Relaxed structures: Ca2Nb3O8

In Ca2Nb3O8, one Nb atom in 6 (site 2 of 2) was replaced by Sb, Ta or Bi. All runs used one cell of 26 atoms, in which the atoms and the lattice relaxed.

Sb substituting for Nb (site 2 of 2) in Ca2Nb3O8 (C2/m), 1 in 6, relaxed in r2SCAN:
26
Lattice="0 -6.4635 0 -5.7201 3.2317 0.0051 -1.952 3.2317 -9.7213" pbc="T T T"
O -3.451 -1.935 -9.428
O -3.384 1.862 -9.23
Ca -5.423 3.212 -8.96
O -1.605 -3.188 -7.753
O -7.212 3.619 -7.544
Sb -2.894 -1.635 -7.29
Nb -2.894 1.563 -7.29
O -4.296 0.387 -7.031
O -4.183 3.276 -6.827
Ca -6.086 -0.019 -5.614
O -2.404 1.862 -5.35
O -2.337 -1.935 -5.152
Nb -3.77 -3.193 -4.659
O -5.272 -1.876 -4.409
O -5.191 1.773 -4.34
Ca -1.507 -0.001 -4.11
O -3.494 -3.323 -2.744
O -3.319 -0.046 -2.738
Nb -4.778 -1.473 -2.427
Nb -4.778 1.272 -2.427
O -0.517 -3.278 -2.12
O -6.062 3.141 -2.109
Ca -2.329 -3.233 -0.748
O -4.366 1.773 -0.513
O -4.284 -1.876 -0.444
Nb -0.066 0.038 -0.199

Sb substituting for Nb (site 2 of 2) in Ca2Nb3O8 (C2/m), 1 in 6, relaxed in PBEsol:
26
Lattice="0 -6.4083 0 -5.6814 3.2041 -0.0094 -1.9633 3.2041 -9.6927" pbc="T T T"
O -3.449 -1.906 -9.399
O -3.415 1.832 -9.209
Ca -5.4 3.188 -8.951
O -1.592 -3.192 -7.745
O -1.533 0.316 -7.554
Sb -2.893 -1.559 -7.272
Nb -2.893 1.573 -7.272
O -4.252 0.316 -6.99
O -4.194 3.216 -6.799
Ca -6.067 -0.016 -5.602
O -2.371 1.832 -5.335
O -2.336 -1.906 -5.144
Nb -3.758 -3.201 -4.677
O -5.237 -1.841 -4.39
O -5.203 1.77 -4.352
Ca -1.493 -0.008 -4.095
O -3.313 -0.042 -2.764
O -3.488 -3.267 -2.746
Nb -4.752 -1.439 -2.43
Nb -4.752 1.31 -2.43
O -0.509 -3.246 -2.087
O -6.015 3.141 -2.115
Ca -2.329 -3.212 -0.756
O -4.267 -1.841 -0.471
O -4.301 1.77 -0.508
Nb -0.065 0.004 -0.174

Ta substituting for Nb (site 2 of 2) in Ca2Nb3O8 (C2/m), 1 in 6, relaxed in r2SCAN:
26
Lattice="0 -6.2163 0 -5.8076 3.1082 -0.0979 -2.1534 3.1082 -9.6153" pbc="T T T"
Nb -2.284 2.975 -9.534
O -3.797 1.685 -9.276
O -3.557 -1.699 -9.133
Ca -5.665 3.032 -8.957
O -1.787 0.071 -7.57
O -1.693 -2.88 -7.542
Ta -3.067 -1.268 -7.236
Nb -3.067 1.772 -7.236
O -4.346 0.071 -6.902
O -4.441 3.336 -6.93
Ca -6.277 -0.076 -5.613
O -2.576 -1.699 -5.339
O -2.337 1.685 -5.196
Nb -3.85 2.975 -4.938
O -5.328 -1.775 -4.361
O -5.329 1.662 -4.416
Ca -1.551 -0.034 -3.96
O -3.594 -3.193 -2.909
O -3.394 -0.038 -2.678
Nb -4.894 -1.4 -2.477
Nb -4.894 1.283 -2.477
O -0.586 -3.146 -2.178
O -6.194 3.023 -2.045
Ca -2.43 -3.142 -0.896
O -4.46 -1.775 -0.593
O -4.459 1.662 -0.539

Ta substituting for Nb (site 2 of 2) in Ca2Nb3O8 (C2/m), 1 in 6, relaxed in PBEsol:
26
Lattice="0 -6.1778 0 -5.7622 3.0889 -0.0995 -2.1394 3.0889 -9.5953" pbc="T T T"
Nb -2.262 2.966 -9.517
O -3.756 1.666 -9.248
O -3.552 -1.691 -9.126
Ca -5.612 3.02 -8.934
O -1.765 0.072 -7.562
O -7.429 0.209 -7.632
Ta -3.045 -1.281 -7.221
Nb -3.045 1.742 -7.221
O -4.326 0.072 -6.881
O -4.423 3.298 -6.91
Ca -6.241 -0.069 -5.608
O -2.538 -1.691 -5.317
O -2.334 1.666 -5.194
Nb -3.828 2.966 -4.926
O -5.304 -1.763 -4.355
O -5.311 1.658 -4.401
Ca -1.54 -0.032 -3.96
O -3.574 -3.159 -2.899
O -3.374 -0.036 -2.685
Nb -4.857 -1.399 -2.473
Nb -4.857 1.296 -2.473
O -0.577 -3.125 -2.162
O -6.139 3.019 -2.048
Ca -2.411 -3.121 -0.887
O -4.409 -1.763 -0.591
O -4.402 1.658 -0.546

Bi substituting for Nb (site 2 of 2) in Ca2Nb3O8 (C2/m), 1 in 6, relaxed in r2SCAN:
26
Lattice="0 -6.4652 0 -5.7283 3.2326 -0.0108 -1.9815 3.2326 -9.7625" pbc="T T T"
O -3.493 -1.927 -9.526
O -3.437 1.857 -9.268
Ca -5.446 3.22 -9.025
O -1.591 -3.274 -7.82
O -7.262 3.6 -7.617
Bi -2.918 -1.493 -7.325
Nb -2.918 1.629 -7.325
O -4.303 0.367 -7.043
O -4.245 3.191 -6.829
Ca -6.118 -0.012 -5.635
O -2.4 1.857 -5.381
O -2.343 -1.927 -5.124
Nb -3.783 -3.202 -4.698
O -5.279 -1.871 -4.435
O -5.204 1.768 -4.358
Ca -1.506 0.006 -4.094
O -3.514 -3.324 -2.774
O -3.331 -0.051 -2.75
Nb -4.792 -1.477 -2.449
Nb -4.792 1.269 -2.449
O -0.524 -3.283 -2.136
O -6.069 3.141 -2.123
Ca -2.349 -3.227 -0.793
O -4.304 -1.871 -0.463
O -4.379 1.768 -0.539
Nb -0.072 0.031 -0.189

Bi substituting for Nb (site 2 of 2) in Ca2Nb3O8 (C2/m), 1 in 6, relaxed in PBEsol:
26
Lattice="0 -6.4404 0 -5.689 3.2202 -0.0219 -1.9869 3.2202 -9.7185" pbc="T T T"
O -3.49 -1.925 -9.484
O -3.449 1.835 -9.242
Ca -5.419 3.203 -9.004
O -7.273 -0.049 -7.809
O -7.223 3.579 -7.618
Bi -2.912 -1.468 -7.294
Nb -2.912 1.635 -7.294
O -4.291 0.359 -6.993
O -4.241 3.171 -6.802
Ca -6.095 -0.017 -5.607
O -2.376 1.835 -5.347
O -2.335 -1.925 -5.105
Nb -3.765 -3.228 -4.695
O -5.242 -1.855 -4.406
O -5.213 1.776 -4.36
Ca -1.493 -0.008 -4.085
O -3.506 -3.29 -2.763
O -3.326 -0.049 -2.771
Nb -4.764 -1.452 -2.446
Nb -4.764 1.308 -2.446
O -0.512 -3.269 -2.1
O -6.021 3.15 -2.129
Ca -2.345 -3.229 -0.785
O -4.285 -1.855 -0.486
O -4.314 1.776 -0.532
Nb -0.073 -0.007 -0.175
